Relaxed structures: Co4InSe8

In Co4InSe8, one Se atom in 16 (3-fold site) was replaced by P, S or Te. All runs used one cell of 26 atoms, in which the atoms and the lattice relaxed.

Co4InSe8 (I-4m2), relaxed in r2SCAN (our DFT code):
{"group": "I-4m2", "cell": {"a": 7.236, "c": 10.232}, "sites": [["Co", "8i", 0, 0.2412, 0.6206], ["In", "2a", 0, 0, 0], ["Se", "8i", 0, 0.2186, 0.3907], ["Se", "8i", 0, 0.2868, 0.8566]]}

Co4InSe8 (started in I-4m2), relaxed in PBEsol (our DFT code):
{"group": "F-43m", "cell": {"a": 10.149}, "sites": [["Co", "16e", 0.121, 0.121, 0.379], ["In", "4a", 0, 0, 0], ["Se", "16e", 0.1083, 0.1083, 0.6083], ["Se", "16e", 0.1448, 0.1448, 0.1448]]}

Co4InSe8 (started in I-4m2), relaxed in r2SCAN+rVV10 (our DFT code):
{"group": "F-43m", "cell": {"a": 10.174}, "sites": [["Co", "16e", 0.1207, 0.1207, 0.6207], ["In", "4a", 0, 0, 0], ["Se", "16e", 0.1104, 0.1104, 0.3896], ["Se", "16e", 0.1434, 0.1434, 0.8566]]}

Co4InSe8 (I-4m2), relaxed in r2SCAN-L (VASP):
{"group": "I-4m2", "cell": {"a": 7.262, "c": 10.281}, "sites": [["Co", "8i", 0, 0.2406, 0.6203], ["In", "2a", 0, 0, 0], ["Se", "8i", 0, 0.2198, 0.3904], ["Se", "8i", 0, 0.2865, 0.8565]]}

Co4InSe8 (I-4m2), relaxed in HSE06 (our DFT code):
{"group": "I-4m2", "cell": {"a": 7.224, "c": 10.215}, "sites": [["Co", "8i", 0, 0.242, 0.621], ["In", "2a", 0, 0, 0], ["Se", "8i", 0, 0.2182, 0.3909], ["Se", "8i", 0, 0.2866, 0.8567]]}

P substituting for Se (3-fold site) in Co4InSe8 (I-4m2), 1 in 16, relaxed in r2SCAN (our DFT code):
26
Lattice="-5.1377 -5.1377 0 -5.1113 5.1113 0.0007 0.0006 -0.0006 -10.2659" pbc="T T T"
Se -3.992 -1.146 -9.134
Se -6.218 1.081 -9.144
Co -6.352 -1.274 -9.025
Co -3.864 1.215 -9.025
Se -1.444 1.444 -8.78
Se -3.625 3.625 -8.814
Se -6.58 -1.508 -6.596
Se -3.629 1.443 -6.596
Co -1.214 1.214 -6.362
Co -3.837 3.837 -6.358
Se -9.092 1.08 -6.238
Se -6.217 3.955 -6.238
In -5.131 -0.006 -5.14
P -4.293 4.293 -4.309
Se -1.111 1.111 -3.99
Co -8.981 1.207 -3.856
Co -6.344 3.843 -3.856
Se -3.686 -1.451 -3.635
Se -6.585 1.447 -3.637
Se -8.769 1.442 -1.463
Se -6.579 3.631 -1.463
Co -3.894 -1.244 -1.218
Co -6.353 1.216 -1.219
Se -6.246 -1.138 -1.105
Se -3.999 1.108 -1.105
In -5.097 5.097 -0.006

P substituting for Se (3-fold site) in Co4InSe8 (I-4m2), 1 in 16, relaxed in PBEsol (our DFT code):
26
Lattice="-5.0917 -5.0917 0 -5.0751 5.0751 0.0138 0.0138 -0.0138 -10.1694" pbc="T T T"
Se -3.965 -1.126 -9.061
Se -6.154 1.062 -9.049
Co -6.297 -1.264 -8.929
Co -3.828 1.205 -8.929
Se -1.445 1.445 -8.682
Se -3.578 3.578 -8.709
Se -6.532 -1.513 -6.545
Se -3.578 1.44 -6.545
Co -1.204 1.204 -6.31
Co -3.8 3.8 -6.288
Se -9.029 1.062 -6.161
Se -6.154 3.937 -6.161
In -5.086 -0.006 -5.085
P -4.235 4.235 -4.236
Se -1.085 1.085 -3.969
Co -8.899 1.197 -3.806
Co -6.289 3.807 -3.806
Se -3.63 -1.462 -3.589
Se -6.539 1.447 -3.576
Se -8.682 1.452 -1.447
Se -6.544 3.591 -1.447
Co -3.852 -1.24 -1.219
Co -6.306 1.214 -1.197
Se -6.177 -1.112 -1.079
Se -3.98 1.085 -1.079
In -5.072 5.072 0.013

P substituting for Se (3-fold site) in Co4InSe8 (I-4m2), 1 in 16, relaxed in r2SCAN-L (VASP):
26
Lattice="-5.1569 -5.1569 0 -5.1302 5.1302 0.0042 0.0041 -0.0041 -10.2975" pbc="T T T"
Se -4.002 -1.155 -9.158
Se -6.246 1.089 -9.164
Co -6.373 -1.276 -9.057
Co -3.881 1.216 -9.057
Se -1.449 1.449 -8.809
Se -3.638 3.638 -8.836
Se -6.601 -1.516 -6.615
Se -3.641 1.444 -6.615
Co -1.216 1.216 -6.382
Co -3.849 3.849 -6.366
Se -9.123 1.086 -6.259
Se -6.242 3.966 -6.259
In -5.148 -0.009 -5.154
P -4.288 4.288 -4.298
Se -1.118 1.118 -4.001
Co -9.014 1.203 -3.864
Co -6.359 3.857 -3.864
Se -3.694 -1.462 -3.648
Se -6.606 1.449 -3.645
Se -8.802 1.447 -1.46
Se -6.604 3.645 -1.46
Co -3.912 -1.245 -1.223
Co -6.375 1.218 -1.218
Se -6.275 -1.146 -1.117
Se -4.011 1.118 -1.117
In -5.119 5.119 0.001

P substituting for Se (3-fold site) in Co4InSe8 (I-4m2), 1 in 16, relaxed in HSE06 (our DFT code):
26
Lattice="-5.1384 -5.1384 0 -5.0997 5.0997 -0.0089 -0.009 0.009 -10.2515" pbc="T T T"
Se -6.205 1.066 -9.15
Se -3.991 -1.148 -9.115
Co -6.35 -1.282 -9.01
Co -3.856 1.211 -9.01
Se -1.442 1.442 -8.768
Se -3.618 3.618 -8.815
Se -6.577 -1.511 -6.587
Se -3.628 1.439 -6.587
Co -3.826 3.826 -6.386
Co -1.214 1.214 -6.349
Se -9.085 1.065 -6.234
Se -6.203 3.946 -6.234
In -5.129 -0.01 -5.136
P -4.326 4.326 -4.347
Se -1.112 1.112 -3.978
Co -8.974 1.23 -3.854
Co -6.368 3.836 -3.854
Se -3.693 -1.445 -3.623
Se -6.586 1.448 -3.643
Se -8.763 1.431 -1.467
Se -6.569 3.624 -1.467
Co -3.894 -1.245 -1.211
Co -6.349 1.211 -1.235
Se -6.242 -1.143 -1.105
Se -3.996 1.104 -1.105
In -5.077 5.077 -0.017

S substituting for Se (3-fold site) in Co4InSe8 (I-4m2), 1 in 16, relaxed in r2SCAN (our DFT code):
26
Lattice="-5.0775 -5.0775 0 -5.1345 5.1345 -0.0495 -0.0495 0.0495 -10.2168" pbc="T T T"
In -5.165 5.165 -10.235
Se -4.019 -1.058 -9.105
Se -6.281 1.204 -9.138
Co -6.373 -1.146 -9.003
Co -3.931 1.296 -9.003
Se -1.519 1.519 -8.763
Se -3.704 3.704 -8.764
Se -6.605 -1.379 -6.581
Se -3.699 1.527 -6.581
Co -1.289 1.289 -6.361
Co -3.953 3.953 -6.339
Se -4.011 -3.911 -6.243
Se -1.167 -1.067 -6.243
In -5.087 0.009 -5.096
S -4.115 4.115 -4.119
Se -1.152 1.152 -4.005
Co -9.013 1.256 -3.945
Co -6.333 3.936 -3.945
Se -6.579 1.501 -3.694
Se -3.62 -1.457 -3.646
Se -8.757 1.496 -1.52
Se -6.573 3.68 -1.52
Co -6.349 1.271 -1.277
Co -3.856 -1.221 -1.239
Se -6.211 -1.085 -1.138
Se -3.992 1.133 -1.138

S substituting for Se (3-fold site) in Co4InSe8 (I-4m2), 1 in 16, relaxed in PBEsol (our DFT code):
26
Lattice="-5.0378 -5.0378 0 -5.0891 5.0891 -0.0427 -0.0427 0.0427 -10.137" pbc="T T T"
In -5.118 5.118 -10.149
Se -6.214 1.177 -9.073
Se -3.993 -1.045 -9.044
Co -6.322 -1.147 -8.925
Co -3.891 1.284 -8.925
Se -1.516 1.516 -8.677
Se -3.653 3.653 -8.676
Se -6.562 -1.387 -6.542
Se -3.651 1.524 -6.542
Co -1.277 1.277 -6.311
Co -3.909 3.909 -6.288
Se -3.986 -3.891 -6.185
Se -1.147 -1.051 -6.185
In -5.04 0.002 -5.055
S -4.096 4.096 -4.104
Se -1.129 1.129 -3.983
Co -8.926 1.238 -3.902
Co -6.276 3.888 -3.902
Se -3.572 -1.466 -3.598
Se -6.532 1.494 -3.646
Se -8.667 1.489 -1.518
Se -6.526 3.629 -1.518
Co -6.294 1.256 -1.265
Co -3.818 -1.22 -1.231
Se -6.146 -1.072 -1.113
Se -3.965 1.108 -1.113

S substituting for Se (3-fold site) in Co4InSe8 (I-4m2), 1 in 16, relaxed in r2SCAN-L (VASP):
26
Lattice="-5.0938 -5.0938 0 -5.1556 5.1556 -0.0515 -0.0515 0.0515 -10.2571" pbc="T T T"
In -5.187 5.187 -10.275
Se -6.313 1.219 -9.171
Se -4.029 -1.064 -9.135
Co -6.394 -1.142 -9.04
Co -3.952 1.3 -9.04
Se -1.528 1.528 -8.799
Se -3.721 3.721 -8.799
Se -6.63 -1.376 -6.607
Se -3.718 1.536 -6.607
Co -1.296 1.296 -6.386
Co -3.973 3.973 -6.363
Se -4.022 -3.915 -6.276
Se -1.179 -1.072 -6.276
In -5.103 0.01 -5.111
S -4.129 4.129 -4.135
Se -1.164 1.164 -4.02
Co -9.05 1.26 -3.968
Co -6.354 3.956 -3.968
Se -3.632 -1.462 -3.658
Se -6.603 1.509 -3.712
Se -8.791 1.502 -1.529
Se -6.596 3.697 -1.529
Co -6.369 1.275 -1.282
Co -3.87 -1.223 -1.238
Se -6.237 -1.092 -1.147
Se -4.002 1.143 -1.147

S substituting for Se (3-fold site) in Co4InSe8 (I-4m2), 1 in 16, relaxed in HSE06 (our DFT code):
26
Lattice="-5.0712 -5.0712 0 -5.1246 5.1246 -0.0568 -0.0568 0.0568 -10.2011" pbc="T T T"
In -5.16 5.16 -10.232
Se -4.019 -1.052 -9.093
Se -6.274 1.203 -9.133
Co -6.373 -1.147 -8.987
Co -3.924 1.301 -8.987
Se -1.521 1.521 -8.751
Se -3.706 3.706 -8.757
Se -6.599 -1.373 -6.576
Se -3.698 1.528 -6.576
Co -1.296 1.296 -6.358
Co -3.949 3.949 -6.341
Se -4.012 -3.904 -6.231
Se -1.168 -1.059 -6.231
In -5.084 0.013 -5.095
S -4.107 4.107 -4.114
Se -1.147 1.147 -4.004
Co -8.999 1.263 -3.943
Co -6.334 3.928 -3.943
Se -6.572 1.501 -3.696
Se -3.621 -1.45 -3.646
Se -8.744 1.492 -1.524
Se -6.563 3.672 -1.524
Co -6.344 1.273 -1.288
Co -3.847 -1.224 -1.243
Se -6.198 -1.082 -1.133
Se -3.989 1.127 -1.133

Te substituting for Se (3-fold site) in Co4InSe8 (I-4m2), 1 in 16, relaxed in r2SCAN (our DFT code):
26
Lattice="-5.167 -5.167 0 -5.1002 5.1002 0.0898 0.09 -0.09 -10.2651" pbc="T T T"
Se -3.943 -1.224 -9.132
Se -6.158 0.991 -9.078
Co -6.299 -1.365 -8.994
Co -3.802 1.132 -8.994
Se -1.377 1.377 -8.767
Se -3.556 3.556 -8.768
Se -6.534 -1.599 -6.585
Se -3.568 1.367 -6.585
Co -3.767 3.767 -6.356
Co -1.136 1.136 -6.329
Se -9.058 0.964 -6.136
Se -6.131 3.891 -6.136
In -5.156 -0.011 -5.14
Se -1.068 1.068 -3.981
Co -3.878 -3.897 -3.864
Co -1.27 -1.289 -3.864
Te -3.856 3.856 -3.842
Se -3.687 -1.48 -3.65
Se -6.589 1.422 -3.576
Se -3.685 -3.662 -1.463
Se -1.505 -1.482 -1.463
Co -3.914 -1.253 -1.226
Co -6.363 1.196 -1.162
Se -6.266 -1.153 -1.079
Se -4.014 1.099 -1.079
In -0.034 0.034 -0.03

Te substituting for Se (3-fold site) in Co4InSe8 (I-4m2), 1 in 16, relaxed in PBEsol (our DFT code):
26
Lattice="-5.1222 -5.1222 0 -5.0525 5.0525 0.08 0.08 -0.08 -10.1823" pbc="T T T"
Se -3.929 -1.194 -9.077
Se -6.1 0.978 -9.022
Co -6.256 -1.352 -8.924
Co -3.77 1.134 -8.924
Se -1.385 1.385 -8.687
Se -3.518 3.518 -8.683
Se -6.494 -1.597 -6.553
Se -3.526 1.372 -6.553
Co -1.141 1.141 -6.291
Co -3.736 3.736 -6.3
Se -8.991 0.946 -6.081
Se -6.068 3.869 -6.081
In -5.113 -0.009 -5.104
Se -1.052 1.052 -3.968
Co -3.847 -3.859 -3.833
Co -1.263 -1.275 -3.833
Te -3.817 3.817 -3.809
Se -3.644 -1.479 -3.61
Se -6.546 1.424 -3.536
Se -3.641 -3.612 -1.467
Se -1.51 -1.481 -1.467
Co -3.882 -1.24 -1.229
Co -6.313 1.191 -1.165
Se -6.208 -1.134 -1.066
Se -3.988 1.086 -1.066
In -0.027 0.027 -0.035

Te substituting for Se (3-fold site) in Co4InSe8 (I-4m2), 1 in 16, relaxed in r2SCAN+rVV10 (our DFT code):
26
Lattice="-5.1382 -5.1382 0 -5.0672 5.0672 0.0876 0.0877 -0.0877 -10.208" pbc="T T T"
Se -3.912 -1.227 -9.072
Se -6.131 0.993 -9.018
Co -6.266 -1.362 -8.942
Co -3.776 1.128 -8.942
Se -1.37 1.37 -8.717
Se -3.535 3.535 -8.719
Se -6.496 -1.592 -6.55
Se -3.546 1.358 -6.55
Co -1.133 1.133 -6.297
Co -3.743 3.743 -6.321
Se -8.993 0.966 -6.114
Se -6.104 3.855 -6.114
In -5.128 -0.01 -5.115
Se -1.073 1.073 -3.949
Co -3.858 -3.873 -3.843
Co -1.265 -1.281 -3.843
Te -3.817 3.817 -3.809
Se -3.668 -1.47 -3.631
Se -6.55 1.411 -3.554
Se -3.663 -3.641 -1.456
Se -1.498 -1.475 -1.456
Co -3.891 -1.248 -1.222
Co -6.323 1.185 -1.157
Se -6.241 -1.163 -1.083
Se -3.975 1.103 -1.083
In -0.033 0.033 -0.034

Te substituting for Se (3-fold site) in Co4InSe8 (I-4m2), 1 in 16, relaxed in r2SCAN-L (VASP):
26
Lattice="-5.1858 -5.1858 0 -5.1197 5.1197 0.0836 0.0838 -0.0838 -10.3033" pbc="T T T"
Se -3.959 -1.227 -9.165
Se -6.191 1.005 -9.11
Co -6.326 -1.363 -9.034
Co -3.823 1.14 -9.034
Se -1.387 1.387 -8.802
Se -3.577 3.577 -8.806
Se -6.563 -1.598 -6.613
Se -3.588 1.377 -6.613
Co -1.146 1.146 -6.35
Co -3.792 3.792 -6.377
Se -9.093 0.979 -6.17
Se -6.165 3.907 -6.17
In -5.178 -0.008 -5.165
Se -1.078 1.078 -3.991
Co -3.897 -3.914 -3.881
Co -1.272 -1.289 -3.881
Te -3.867 3.867 -3.855
Se -3.704 -1.482 -3.668
Se -6.615 1.429 -3.594
Se -3.699 -3.675 -1.468
Se -1.511 -1.487 -1.468
Co -3.932 -1.254 -1.234
Co -6.385 1.199 -1.166
Se -6.295 -1.162 -1.091
Se -4.023 1.109 -1.091
In -0.031 0.031 -0.032

Te substituting for Se (3-fold site) in Co4InSe8 (I-4m2), 1 in 16, relaxed in HSE06 (our DFT code):
26
Lattice="-5.1623 -5.1623 0 -5.1085 5.1085 0.1375 0.1385 -0.1385 -10.2197" pbc="T T T"
Se -3.898 -1.264 -9.075
Se -6.111 0.948 -8.999
Co -6.25 -1.404 -8.933
Co -3.758 1.088 -8.933
Se -1.327 1.327 -8.717
Se -3.506 3.506 -8.707
Se -6.488 -1.633 -6.529
Se -3.529 1.325 -6.529
Co -1.089 1.089 -6.286
Co -3.717 3.717 -6.321
Se -9.022 0.922 -6.062
Se -6.085 3.859 -6.062
In -5.152 -0.01 -5.092
Se -1.055 1.055 -3.931
Co -3.856 -3.897 -3.827
Co -1.266 -1.306 -3.827
Te -3.885 3.885 -3.805
Se -3.674 -1.488 -3.625
Se -6.583 1.421 -3.528
Se -3.682 -3.657 -1.446
Se -1.506 -1.481 -1.446
Co -3.909 -1.253 -1.214
Se -6.263 -1.129 -1.064
Se -4.034 1.101 -1.064
Co -6.372 1.21 -1.123
In -0.041 0.041 -0.019
